Relaxed structures from a DFT study of Na on Si's site in Si (Fd-3m)

They can include metastable forms and reference structures, such as a clean host or a free molecule. Learned potentials proposed many of the starting structures, and made any amorphous part.

A periodic cell (NaSi127, net moment 1 μB), relaxed in r2SCAN:
128
Lattice="10.8887 -10.8887 0 10.8887 0 10.8887 0 -10.8887 10.8887" pbc="T T T"
Na 11.745 -10.352 1.447
Si 4.769 -3.409 2.048
Si 7.466 -6.104 2.053
Si 9.902 -8.545 2.29
Si 2.57 -1.209 2.541
Si 8.794 -10.215 3.44
Si 6.12 -7.482 3.413
Si 3.392 -4.755 3.414
Si 11.534 -12.992 3.466
Si 10.206 -11.551 4.782
Si 7.452 -8.842 4.807
Si 12.912 -8.844 4.782
Si 4.757 -6.118 4.776
Si 10.203 -6.091 4.807
Si 2.028 -3.437 4.822
Si 7.48 -3.395 4.776
Si 4.799 -0.667 4.821
Si 8.837 -12.926 6.125
Si 14.288 -12.926 6.141
Si 3.394 -7.48 6.137
Si 8.839 -7.478 6.14
Si 6.118 -4.756 6.139
Si 11.557 -15.679 6.171
Si 6.096 -10.208 6.154
Si 11.564 -10.203 6.152
Si 10.198 -14.284 7.495
Si 7.481 -11.565 7.494
Si 12.929 -11.569 7.506
Si 4.746 -8.841 7.504
Si 10.199 -8.837 7.504
Si 15.644 -8.839 7.495
Si 2.035 -6.137 7.516
Si 7.478 -6.116 7.504
Si 12.925 -6.119 7.494
Si 4.759 -3.397 7.507
Si 10.201 -3.384 7.506
Si 7.502 -0.672 7.518
Si 11.568 -18.39 8.863
Si 14.287 -15.656 8.863
Si 8.834 -15.641 8.851
Si 6.12 -12.926 8.851
Si 11.56 -12.927 8.86
Si 17.018 -12.925 8.863
Si 3.373 -10.19 8.857
Si 8.839 -10.203 8.859
Si 14.288 -10.201 8.86
Si 6.11 -7.479 8.859
Si 11.566 -7.477 8.859
Si 8.84 -4.749 8.86
Si 10.212 -16.998 10.199
Si 7.476 -14.285 10.22
Si 12.925 -14.288 10.218
Si 10.201 -11.564 10.22
Si 15.65 -11.565 10.219
Si 4.766 -11.541 10.195
Si 1.988 -8.883 10.205
Si 18.358 -8.852 10.198
Si 7.478 -8.838 10.216
Si 12.925 -8.84 10.221
Si 4.755 -6.124 10.23
Si 10.2 -6.116 10.217
Si 15.645 -6.115 10.219
Si 7.487 -3.392 10.23
Si 12.901 -3.403 10.194
Si 10.252 -0.617 10.218
Si 14.249 -18.402 11.542
Si 8.786 -18.314 11.522
Si 3.448 -12.975 11.503
Si 19.765 -12.885 11.541
Si 6.123 -15.651 11.579
Si 11.559 -15.646 11.577
Si 17.009 -15.646 11.582
Si 8.839 -12.926 11.578
Si 14.285 -12.923 11.577
Si 6.124 -10.204 11.578
Si 11.563 -10.202 11.58
Si 17.006 -10.198 11.578
Si 8.842 -7.48 11.577
Si 14.287 -7.477 11.579
Si 11.566 -4.761 11.578
Si 12.931 -17.013 12.92
Si 10.202 -14.284 12.941
Si 15.645 -14.286 12.938
Si 7.482 -11.564 12.942
Si 12.925 -11.563 12.941
Si 18.372 -11.573 12.92
Si 4.757 -8.83 12.916
Si 10.201 -8.84 12.941
Si 15.646 -8.84 12.941
Si 7.481 -6.12 12.94
Si 12.925 -6.12 12.942
Si 10.191 -3.394 12.916
Si 17.008 -18.374 14.294
Si 11.572 -18.324 14.328
Si 8.844 -15.647 14.302
Si 14.28 -15.649 14.292
Si 19.735 -15.645 14.294
Si 6.117 -12.919 14.302
Si 11.563 -12.924 14.3
Si 17.008 -12.921 14.293
Si 8.841 -10.202 14.301
Si 14.285 -10.2 14.301
Si 11.563 -7.479 14.301
Si 14.354 -21.062 14.355
Si 15.647 -17.008 15.649
Si 12.924 -14.287 15.66
Si 18.367 -14.287 15.65
Si 10.204 -11.562 15.662
Si 15.646 -11.564 15.66
Si 7.479 -8.844 15.664
Si 12.923 -8.841 15.663
Si 10.203 -6.118 15.664
Si 14.287 -18.365 17.015
Si 19.73 -18.369 17.015
Si 11.567 -15.623 17.044
Si 17.006 -15.647 17.015
Si 8.843 -12.92 17.026
Si 14.282 -12.922 17.016
Si 11.563 -10.201 17.023
Si 17.041 -21.086 17.061
Si 18.368 -17.008 18.376
Si 15.646 -14.283 18.375
Si 12.924 -11.566 18.381
Si 10.198 -8.838 18.38
Si 17.001 -18.362 19.739
Si 14.287 -15.645 19.739
Si 11.546 -12.897 19.75
Si 19.756 -21.097 19.756

A periodic cell (NaSi127, charge -1), relaxed in r2SCAN:
128
Lattice="10.8887 -10.8887 0 10.8887 0 10.8887 0 -10.8887 10.8887" pbc="T T T"
Si 7.511 -6.144 2.043
Si 4.743 -3.373 2.041
Si 2.014 -0.646 2.145
Si 10.225 -8.868 2.165
Si 11.563 -12.932 3.43
Si 8.834 -10.213 3.441
Si 6.131 -7.491 3.4
Si 3.397 -4.754 3.398
Si 4.745 -0.673 4.748
Si 10.197 -11.579 4.794
Si 7.471 -8.848 4.785
Si 12.948 -8.829 4.802
Si 4.769 -6.117 4.755
Si 10.214 -6.14 4.752
Si 2.039 -3.412 4.78
Si 7.495 -3.393 4.763
Si 11.565 -15.657 6.123
Si 8.837 -12.942 6.146
Si 14.291 -12.927 6.126
Si 6.118 -10.212 6.125
Si 11.57 -10.206 6.133
Si 3.407 -7.481 6.115
Si 8.848 -7.485 6.127
Si 6.13 -4.757 6.122
Si 10.206 -14.305 7.494
Si 7.474 -11.571 7.493
Si 12.931 -11.568 7.491
Si 4.765 -8.851 7.471
Si 10.209 -8.845 7.492
Si 15.663 -8.843 7.491
Si 2.036 -6.126 7.473
Si 7.492 -6.118 7.492
Si 12.933 -6.113 7.492
Si 4.769 -3.396 7.491
Si 10.226 -3.415 7.471
Si 7.466 -0.662 7.466
Si 14.291 -15.661 8.84
Si 11.57 -12.936 8.85
Si 8.841 -10.207 8.849
Si 6.116 -7.485 8.84
Si 11.641 -18.397 8.857
Si 8.854 -15.671 8.864
Si 6.11 -12.925 8.862
Si 17.025 -12.924 8.853
Si 14.296 -10.205 8.85
Si 3.389 -10.138 8.851
Si 11.572 -7.481 8.851
Si 8.853 -4.751 8.854
Si 9.459 -1.431 9.432
Si 10.244 -17.043 10.198
Si 7.485 -14.294 10.208
Si 12.933 -14.299 10.205
Si 10.206 -11.571 10.205
Si 15.65 -11.573 10.203
Si 4.74 -11.535 10.195
Si 7.479 -8.844 10.205
Si 12.931 -8.846 10.206
Si 18.39 -8.844 10.221
Si 4.735 -6.153 10.213
Si 10.204 -6.126 10.204
Si 15.65 -6.127 10.204
Si 7.457 -3.43 10.226
Si 12.935 -3.387 10.221
Si 1.98 -8.923 10.261
Na 10.968 -21.655 11.06
Si 14.253 -18.414 11.516
Si 8.922 -18.431 11.577
Si 6.122 -15.653 11.567
Si 11.573 -15.661 11.571
Si 16.977 -15.689 11.554
Si 19.69 -12.974 11.588
Si 3.345 -12.85 11.574
Si 8.845 -12.932 11.572
Si 14.293 -12.936 11.568
Si 6.116 -10.204 11.57
Si 11.567 -10.209 11.569
Si 17.016 -10.212 11.567
Si 8.841 -7.483 11.568
Si 14.291 -7.486 11.571
Si 11.565 -4.759 11.567
Si 12.948 -17.026 12.91
Si 10.213 -14.294 12.926
Si 15.653 -14.303 12.923
Si 7.483 -11.564 12.925
Si 12.93 -11.575 12.926
Si 18.381 -11.563 12.935
Si 4.753 -8.828 12.911
Si 10.202 -8.846 12.926
Si 15.656 -8.849 12.925
Si 7.474 -6.122 12.923
Si 12.927 -6.12 12.925
Si 10.212 -3.394 12.933
Si 14.286 -21.061 14.295
Si 11.602 -18.377 14.299
Si 17.012 -18.375 14.287
Si 8.854 -15.656 14.29
Si 14.289 -15.655 14.287
Si 19.732 -15.648 14.282
Si 6.121 -12.922 14.29
Si 11.569 -12.934 14.294
Si 17.017 -12.934 14.282
Si 8.843 -10.207 14.294
Si 14.291 -10.21 14.287
Si 11.567 -7.486 14.287
Si 12.93 -14.301 15.65
Si 18.374 -14.292 15.65
Si 10.203 -11.573 15.648
Si 15.654 -11.577 15.642
Si 7.476 -8.846 15.65
Si 12.931 -8.846 15.647
Si 10.2 -6.123 15.642
Si 15.654 -17.011 15.652
Si 16.976 -21.092 16.989
Si 14.307 -18.358 17.046
Si 19.741 -18.378 17.011
Si 11.572 -15.686 16.993
Si 17.014 -15.652 17.019
Si 8.85 -12.925 17.028
Si 14.288 -12.926 17.011
Si 11.567 -10.21 17.009
Si 18.381 -17.016 18.374
Si 15.65 -14.285 18.374
Si 12.956 -11.542 18.373
Si 10.234 -8.823 18.374
Si 19.696 -21.05 19.677
Si 17.029 -18.374 19.749
Si 14.292 -15.638 19.749
Si 11.62 -12.964 19.682

A periodic cell (NaSi53, charge -1), relaxed in r2SCAN with forces of up to 0.13 eV/Å left:
54
Lattice="8.1665 -8.1665 0 8.1665 0 8.1665 0 -8.1665 8.1665" pbc="T T T"
Na 8.858 -7.487 1.688
Si 4.76 -3.395 2.064
Si 7.026 -5.668 2.341
Si 2.513 -1.151 2.353
Si 8.845 -10.285 3.396
Si 6.047 -7.488 3.393
Si 3.387 -4.778 3.413
Si 7.503 -8.83 4.678
Si 10.193 -6.14 4.676
Si 4.719 -6.151 4.801
Si 2.015 -3.449 4.805
Si 7.509 -3.353 4.81
Si 4.815 -0.653 4.812
Si 6.134 -10.198 6.043
Si 11.59 -10.231 6.109
Si 8.848 -7.485 6.078
Si 6.099 -4.743 6.109
Si 8.876 -13.014 6.155
Si 3.32 -7.455 6.152
Si 7.511 -11.548 7.403
Si 10.215 -8.851 7.433
Si 4.783 -8.823 7.401
Si 7.481 -6.118 7.432
Si 12.915 -6.142 7.403
Si 10.185 -3.419 7.399
Si 4.759 -3.406 7.51
Si 1.851 -6.318 7.589
Si 7.678 -0.487 7.601
Si 11.491 -13.007 8.706
Si 6.085 -12.884 8.702
Si 3.442 -10.245 8.696
Si 14.365 -10.135 8.704
Si 8.842 -10.2 8.809
Si 6.131 -7.491 8.808
Si 11.565 -7.477 8.807
Si 8.854 -4.767 8.806
Si 10.224 -11.588 10.118
Si 12.952 -8.861 10.115
Si 4.744 -6.109 10.118
Si 7.471 -3.38 10.116
Si 7.487 -8.845 10.178
Si 10.208 -6.123 10.175
Si 14.299 -12.935 11.495
Si 11.564 -10.2 11.495
Si 11.652 -15.657 11.563
Si 8.844 -12.85 11.562
Si 6.141 -10.189 11.583
Si 8.848 -7.484 11.55
Si 12.931 -11.568 12.842
Si 10.219 -8.854 12.897
Si 7.479 -6.114 12.898
Si 11.561 -12.938 14.207
Si 14.379 -15.677 14.325
Si 8.819 -10.12 14.322

A periodic cell (NaSi127, charge -1), relaxed in r2SCAN with forces of up to 0.11 eV/Å left:
128
Lattice="10.8887 -10.8887 0 10.8887 0 10.8887 0 -10.8887 10.8887" pbc="T T T"
Na 11.586 -10.215 1.622
Si 7.497 -6.138 2.047
Si 4.749 -3.387 2.048
Si 9.746 -8.385 2.412
Si 2.522 -1.158 2.429
Si 11.553 -12.996 3.428
Si 8.781 -10.224 3.426
Si 6.128 -7.497 3.411
Si 3.391 -4.76 3.411
Si 10.218 -11.558 4.744
Si 12.922 -8.856 4.743
Si 7.453 -8.863 4.809
Si 4.762 -6.126 4.761
Si 10.222 -6.091 4.812
Si 2.026 -3.436 4.81
Si 7.487 -3.401 4.76
Si 4.8 -0.664 4.814
Si 8.851 -12.926 6.105
Si 14.293 -12.932 6.129
Si 11.57 -10.207 6.121
Si 3.401 -7.488 6.13
Si 8.844 -7.485 6.129
Si 6.124 -4.764 6.124
Si 11.566 -15.686 6.165
Si 6.092 -10.211 6.164
Si 10.206 -14.284 7.478
Si 7.492 -11.572 7.478
Si 12.931 -11.568 7.484
Si 4.734 -8.854 7.511
Si 10.208 -8.847 7.483
Si 15.646 -8.842 7.48
Si 2.034 -6.157 7.513
Si 7.484 -6.124 7.493
Si 12.933 -6.131 7.479
Si 4.764 -3.404 7.493
Si 10.213 -3.368 7.514
Si 7.519 -0.675 7.514
Si 8.845 -15.645 8.838
Si 6.131 -12.932 8.839
Si 11.568 -12.929 8.847
Si 8.847 -10.21 8.846
Si 14.291 -10.206 8.847
Si 11.57 -7.486 8.847
Si 11.619 -18.437 8.886
Si 14.295 -15.665 8.85
Si 17.024 -12.935 8.85
Si 3.343 -10.157 8.883
Si 6.112 -7.482 8.85
Si 8.842 -4.752 8.85
Si 10.245 -17.003 10.16
Si 7.483 -14.294 10.209
Si 12.933 -14.293 10.2
Si 10.209 -11.568 10.207
Si 15.655 -11.572 10.2
Si 4.774 -11.531 10.159
Si 18.365 -8.882 10.16
Si 7.484 -8.844 10.2
Si 12.93 -8.847 10.207
Si 4.763 -6.125 10.227
Si 10.205 -6.122 10.201
Si 15.655 -6.12 10.208
Si 7.484 -3.404 10.226
Si 12.893 -3.41 10.159
Si 1.92 -8.973 10.327
Si 10.331 -0.551 10.335
Si 3.439 -12.965 11.448
Si 14.251 -18.415 11.48
Si 8.81 -18.337 11.451
Si 19.774 -12.89 11.479
Si 6.124 -15.652 11.586
Si 17.013 -15.653 11.558
Si 11.566 -15.65 11.565
Si 8.845 -12.932 11.571
Si 14.294 -12.932 11.567
Si 6.128 -10.211 11.565
Si 11.569 -10.208 11.574
Si 17.011 -10.205 11.564
Si 8.844 -7.483 11.567
Si 14.293 -7.483 11.57
Si 11.572 -4.766 11.564
Si 12.953 -17.022 12.883
Si 10.209 -14.29 12.929
Si 15.657 -14.294 12.926
Si 7.487 -11.568 12.929
Si 12.933 -11.572 12.928
Si 18.384 -11.59 12.883
Si 4.756 -8.825 12.884
Si 10.205 -8.843 12.929
Si 15.651 -8.847 12.928
Si 7.483 -6.12 12.926
Si 12.93 -6.125 12.928
Si 10.187 -3.391 12.883
Si 14.362 -21.082 14.317
Si 17.009 -18.383 14.281
Si 11.585 -18.308 14.315
Si 8.857 -15.657 14.299
Si 14.283 -15.657 14.28
Si 19.745 -15.645 14.28
Si 6.12 -12.918 14.3
Si 11.568 -12.929 14.295
Si 17.02 -12.92 14.28
Si 8.848 -10.209 14.295
Si 14.29 -10.206 14.295
Si 11.57 -7.486 14.295
Si 15.651 -17.014 15.636
Si 18.376 -14.289 15.636
Si 12.931 -14.291 15.652
Si 10.21 -11.566 15.657
Si 15.653 -11.569 15.652
Si 7.487 -8.846 15.653
Si 12.927 -8.849 15.657
Si 10.207 -6.123 15.652
Si 14.287 -18.378 16.994
Si 19.744 -18.382 17.018
Si 17.013 -15.652 17.004
Si 8.848 -12.928 17.018
Si 14.283 -12.921 17.018
Si 11.569 -10.208 17.027
Si 17.048 -21.092 17.057
Si 11.573 -15.618 17.055
Si 18.376 -17.013 18.364
Si 15.652 -14.29 18.363
Si 12.928 -11.566 18.394
Si 10.21 -8.849 18.394
Si 17.006 -18.37 19.727
Si 14.293 -15.658 19.726
Si 19.797 -21.147 19.774
Si 11.518 -12.865 19.776

A periodic cell (NaSi53, charge -1), relaxed in r2SCAN with forces of up to 0.20 eV/Å left:
54
Lattice="8.1665 -8.1665 0 8.1665 0 8.1665 0 -8.1665 8.1665" pbc="T T T"
Si 1.928 -0.525 2.034
Si 7.534 -6.172 2.119
Si 4.761 -3.372 2.108
Si 8.817 -10.091 3.398
Si 6.123 -7.444 3.448
Si 3.37 -4.718 3.47
Si 7.457 -8.806 4.802
Si 4.723 -6.073 4.842
Si 10.197 -6.08 4.808
Si 7.462 -3.382 4.82
Si 2.005 -3.299 4.765
Si 4.708 -0.627 4.791
Si 8.794 -12.834 6.065
Si 3.42 -7.549 6.105
Si 6.104 -10.195 6.162
Si 11.559 -10.18 6.189
Si 8.833 -7.452 6.164
Si 6.097 -4.725 6.213
Si 2.68 -5.47 6.803
Si 6.835 -1.293 6.797
Si 7.469 -11.549 7.51
Si 4.751 -8.847 7.522
Si 10.191 -8.811 7.516
Si 7.477 -6.098 7.521
Si 12.93 -6.077 7.52
Si 10.227 -3.369 7.527
Si 4.748 -3.361 7.583
Na 0.641 -7.438 7.795
Si 6.166 -12.946 8.889
Si 11.543 -12.916 8.877
Si 8.828 -10.183 8.878
Si 3.346 -10.13 8.906
Si 14.292 -10.144 8.884
Si 6.101 -7.459 8.88
Si 11.56 -7.445 8.877
Si 8.835 -4.72 8.878
Si 10.179 -11.574 10.218
Si 7.453 -8.832 10.235
Si 12.947 -8.792 10.224
Si 4.718 -6.101 10.224
Si 10.206 -6.073 10.234
Si 7.482 -3.325 10.216
Si 14.267 -12.878 11.539
Si 11.571 -10.196 11.535
Si 11.494 -15.606 11.584
Si 8.836 -12.934 11.605
Si 6.108 -10.165 11.648
Si 8.832 -7.455 11.572
Si 12.919 -11.537 12.932
Si 10.211 -8.845 12.889
Si 7.459 -6.066 12.894
Si 14.23 -15.557 14.245
Si 11.579 -12.886 14.333
Si 8.912 -10.228 14.27

A periodic cell (NaSi127, charge +1), relaxed in r2SCAN with forces of up to 0.11 eV/Å left:
128
Lattice="10.8887 -10.8887 0 10.8887 0 10.8887 0 -10.8887 10.8887" pbc="T T T"
Si 7.483 -6.11 2.06
Si 4.78 -3.402 2.06
Si 10.02 -8.712 2.23
Si 2.198 -0.88 2.259
Si 11.515 -12.966 3.434
Si 8.81 -10.258 3.429
Si 6.122 -7.488 3.4
Si 3.401 -4.763 3.399
Si 10.2 -11.574 4.797
Si 7.487 -8.831 4.769
Si 12.932 -8.844 4.789
Si 4.766 -6.121 4.766
Si 10.207 -6.099 4.785
Si 2.058 -3.402 4.773
Si 7.492 -3.397 4.773
Si 4.794 -0.679 4.79
Si 11.565 -15.63 6.113
Si 8.836 -12.944 6.143
Si 14.295 -12.919 6.131
Si 6.154 -10.219 6.107
Si 11.569 -10.208 6.139
Si 3.407 -7.487 6.13
Si 8.857 -7.483 6.13
Si 6.128 -4.762 6.128
Si 10.211 -14.289 7.492
Si 7.492 -11.568 7.492
Si 12.934 -11.565 7.495
Si 4.807 -8.849 7.454
Si 10.212 -8.842 7.495
Si 15.653 -8.842 7.495
Si 2.045 -6.097 7.465
Si 7.492 -6.118 7.491
Si 12.933 -6.119 7.496
Si 4.768 -3.399 7.49
Si 10.21 -3.393 7.495
Si 7.487 -0.679 7.491
Si 11.521 -18.326 8.802
Si 3.456 -10.24 8.794
Si 8.843 -15.644 8.853
Si 14.293 -15.649 8.854
Si 6.128 -12.929 8.852
Si 11.57 -12.926 8.852
Si 17.017 -12.925 8.854
Si 8.852 -10.207 8.852
Si 14.292 -10.202 8.856
Si 6.13 -7.485 8.851
Si 11.574 -7.483 8.856
Si 8.853 -4.756 8.855
Si 2.588 -8.29 9.668
Si 10.209 -16.99 10.22
Si 7.497 -14.276 10.211
Si 12.938 -14.279 10.206
Si 4.783 -11.559 10.217
Si 10.217 -11.561 10.211
Si 15.65 -11.569 10.209
Si 18.363 -8.862 10.199
Si 7.499 -8.838 10.206
Si 12.932 -8.844 10.214
Si 4.804 -6.087 10.21
Si 10.208 -6.125 10.21
Si 15.65 -6.121 10.214
Si 7.495 -3.391 10.21
Si 12.91 -3.405 10.204
Si 10.186 -0.68 10.258
Na 12.037 -20.665 11.377
Si 8.832 -18.372 11.54
Si 3.408 -12.941 11.542
Si 14.355 -18.31 11.606
Si 6.132 -15.644 11.557
Si 11.575 -15.633 11.573
Si 17.046 -15.621 11.573
Si 8.857 -12.92 11.574
Si 14.296 -12.929 11.578
Si 19.734 -12.926 11.569
Si 6.146 -10.201 11.573
Si 11.574 -10.203 11.578
Si 17.005 -10.208 11.575
Si 8.849 -7.481 11.578
Si 14.292 -7.483 11.576
Si 11.568 -4.769 11.576
Si 12.93 -16.99 12.935
Si 10.217 -14.276 12.935
Si 15.657 -14.292 12.929
Si 7.502 -11.559 12.936
Si 12.936 -11.565 12.933
Si 18.349 -11.588 12.924
Si 4.788 -8.848 12.934
Si 10.212 -8.841 12.933
Si 15.647 -8.847 12.932
Si 7.487 -6.119 12.93
Si 12.929 -6.127 12.932
Si 10.188 -3.422 12.922
Si 14.316 -21.074 14.321
Si 11.591 -18.361 14.31
Si 17.02 -18.364 14.304
Si 19.73 -15.66 14.305
Si 8.859 -15.64 14.293
Si 14.299 -15.644 14.304
Si 6.138 -12.917 14.295
Si 11.578 -12.921 14.301
Si 17.003 -12.938 14.305
Si 8.855 -10.198 14.301
Si 14.293 -10.207 14.3
Si 11.57 -7.483 14.3
Si 15.654 -17.01 15.661
Si 12.936 -14.282 15.66
Si 18.37 -14.295 15.657
Si 10.213 -11.564 15.656
Si 15.652 -11.566 15.657
Si 7.492 -8.84 15.658
Si 12.936 -8.84 15.652
Si 10.211 -6.123 15.659
Si 17.026 -21.08 17.031
Si 14.297 -18.365 17.028
Si 19.739 -18.37 17.025
Si 11.584 -15.639 17.03
Si 17.014 -15.65 17.026
Si 8.854 -12.921 17.022
Si 14.293 -12.923 17.027
Si 11.575 -10.2 17.012
Si 18.376 -17.011 18.382
Si 15.652 -14.286 18.382
Si 12.909 -11.573 18.378
Si 10.197 -8.868 18.375
Si 17.013 -18.368 19.743
Si 14.293 -15.644 19.745
Si 19.745 -21.121 19.759
Si 11.543 -12.904 19.768

A periodic cell (NaSi127, charge -2, net moment 1 μB), relaxed in r2SCAN:
128
Lattice="10.8887 -10.8887 0 10.8887 0 10.8887 0 -10.8887 10.8887" pbc="T T T"
Na 11.122 -9.73 1.406
Si 7.496 -6.135 2.028
Si 4.752 -3.388 2.034
Si 2.127 -0.769 2.083
Si 9.455 -8.092 2.758
Si 11.58 -12.947 3.392
Si 8.797 -10.237 3.445
Si 6.138 -7.487 3.409
Si 3.402 -4.76 3.405
Si 10.226 -11.576 4.747
Si 12.94 -8.862 4.748
Si 7.461 -8.867 4.795
Si 4.764 -6.129 4.757
Si 10.23 -6.093 4.804
Si 2.034 -3.413 4.771
Si 7.493 -3.4 4.757
Si 4.775 -0.671 4.771
Si 11.57 -15.655 6.137
Si 8.848 -12.921 6.114
Si 14.289 -12.927 6.121
Si 11.568 -10.206 6.122
Si 3.4 -7.48 6.133
Si 8.846 -7.484 6.125
Si 6.123 -4.761 6.123
Si 6.093 -10.195 6.168
Si 10.201 -14.284 7.482
Si 7.482 -11.567 7.482
Si 12.929 -11.565 7.483
Si 4.732 -8.851 7.516
Si 10.205 -8.841 7.486
Si 15.648 -8.838 7.483
Si 2.029 -6.133 7.495
Si 7.487 -6.124 7.489
Si 12.931 -6.119 7.483
Si 4.761 -3.397 7.487
Si 10.214 -3.363 7.521
Si 7.499 -0.667 7.496
Si 8.853 -15.655 8.848
Si 14.292 -15.656 8.848
Si 6.133 -12.932 8.847
Si 11.568 -12.929 8.849
Si 17.02 -12.93 8.848
Si 8.846 -10.206 8.848
Si 14.293 -10.207 8.849
Si 11.57 -7.483 8.848
Si 11.631 -18.419 8.878
Si 3.363 -10.17 8.884
Si 6.114 -7.477 8.852
Si 8.84 -4.752 8.852
Si 10.24 -17.024 10.174
Si 7.483 -14.297 10.209
Si 12.929 -14.293 10.207
Si 4.761 -11.557 10.185
Si 10.206 -11.568 10.208
Si 15.658 -11.566 10.208
Si 18.387 -8.878 10.173
Si 7.48 -8.845 10.204
Si 12.932 -8.844 10.208
Si 4.764 -6.116 10.225
Si 10.207 -6.118 10.204
Si 15.66 -6.119 10.209
Si 7.48 -3.404 10.223
Si 12.921 -3.399 10.186
Si 1.977 -8.936 10.298
Si 10.303 -0.606 10.314
Si 14.269 -18.396 11.5
Si 8.821 -18.349 11.492
Si 3.409 -12.935 11.537
Si 19.758 -12.909 11.5
Si 11.563 -15.655 11.57
Si 6.109 -15.636 11.582
Si 17.008 -15.645 11.563
Si 8.845 -12.934 11.572
Si 14.29 -12.927 11.57
Si 6.119 -10.21 11.568
Si 11.566 -10.204 11.574
Si 17.019 -10.2 11.57
Si 8.843 -7.481 11.566
Si 14.296 -7.483 11.571
Si 11.571 -4.758 11.568
Si 12.944 -17.027 12.9
Si 10.201 -14.295 12.936
Si 15.652 -14.287 12.934
Si 7.484 -11.567 12.928
Si 12.929 -11.567 12.933
Si 18.392 -11.582 12.898
Si 4.748 -8.832 12.903
Si 10.203 -8.841 12.932
Si 15.656 -8.838 12.934
Si 7.48 -6.117 12.926
Si 12.931 -6.122 12.928
Si 10.194 -3.387 12.904
Si 14.306 -21.107 14.279
Si 17.008 -18.38 14.281
Si 11.599 -18.32 14.34
Si 8.849 -15.668 14.299
Si 14.28 -15.656 14.285
Si 19.742 -15.646 14.282
Si 6.122 -12.927 14.294
Si 11.565 -12.931 14.296
Si 17.02 -12.915 14.285
Si 8.846 -10.208 14.297
Si 14.293 -10.203 14.296
Si 11.571 -7.483 14.296
Si 15.65 -17.012 15.642
Si 18.375 -14.287 15.642
Si 12.927 -14.291 15.659
Si 10.21 -11.566 15.659
Si 15.655 -11.563 15.659
Si 7.483 -8.843 15.654
Si 12.929 -8.847 15.659
Si 10.207 -6.121 15.655
Si 17.019 -21.096 17.027
Si 14.285 -18.374 17.004
Si 19.746 -18.384 17.024
Si 17.014 -15.652 17.009
Si 8.843 -12.926 17.022
Si 14.284 -12.921 17.019
Si 11.569 -10.207 17.029
Si 11.56 -15.614 17.063
Si 18.377 -17.014 18.37
Si 15.653 -14.29 18.37
Si 12.929 -11.566 18.398
Si 10.214 -8.851 18.404
Si 17.018 -18.379 19.737
Si 14.295 -15.659 19.736
Si 19.785 -21.155 19.77
Si 11.534 -12.883 19.782

A periodic cell (NaSi53, charge -2, net moment 1 μB), relaxed in r2SCAN with forces of up to 0.17 eV/Å left:
54
Lattice="8.1665 -8.1665 0 8.1665 0 8.1665 0 -8.1665 8.1665" pbc="T T T"
Na 9.327 -7.974 1.381
Si 7.42 -6.058 1.99
Si 4.69 -3.333 2.022
Si 2.813 -1.437 2.739
Si 6.106 -7.441 3.346
Si 8.812 -10.245 3.432
Si 3.372 -4.732 3.396
Si 7.465 -8.803 4.701
Si 4.733 -6.115 4.719
Si 10.163 -6.092 4.705
Si 7.471 -3.365 4.717
Si 1.992 -3.43 4.805
Si 4.784 -0.628 4.802
Si 6.11 -10.174 6.076
Si 11.559 -10.198 6.114
Si 8.826 -7.462 6.095
Si 3.345 -7.398 6.11
Si 6.091 -4.73 6.082
Si 8.862 -12.969 6.177
Si 7.463 -11.549 7.443
Si 4.743 -8.786 7.405
Si 7.457 -6.096 7.445
Si 12.911 -6.097 7.441
Si 10.145 -3.379 7.4
Si 10.192 -8.83 7.456
Si 4.741 -3.382 7.487
Si 7.588 -0.553 7.546
Si 1.914 -6.234 7.553
Si 11.508 -12.962 8.728
Si 3.381 -10.19 8.707
Si 14.324 -10.148 8.729
Si 6.082 -12.891 8.819
Si 8.818 -10.188 8.823
Si 6.103 -7.47 8.821
Si 11.551 -7.457 8.82
Si 8.833 -4.742 8.818
Si 10.205 -11.571 10.142
Si 12.939 -8.837 10.14
Si 4.725 -6.093 10.148
Si 7.463 -3.358 10.147
Si 7.463 -8.828 10.191
Si 10.19 -6.104 10.188
Si 8.806 -12.906 11.511
Si 14.285 -12.917 11.526
Si 11.55 -10.181 11.516
Si 11.607 -15.607 11.601
Si 6.08 -10.175 11.56
Si 8.823 -7.462 11.563
Si 12.915 -11.548 12.875
Si 10.198 -8.827 12.91
Si 7.464 -6.099 12.929
Si 11.537 -12.908 14.24
Si 14.325 -15.659 14.341
Si 8.768 -10.146 14.269
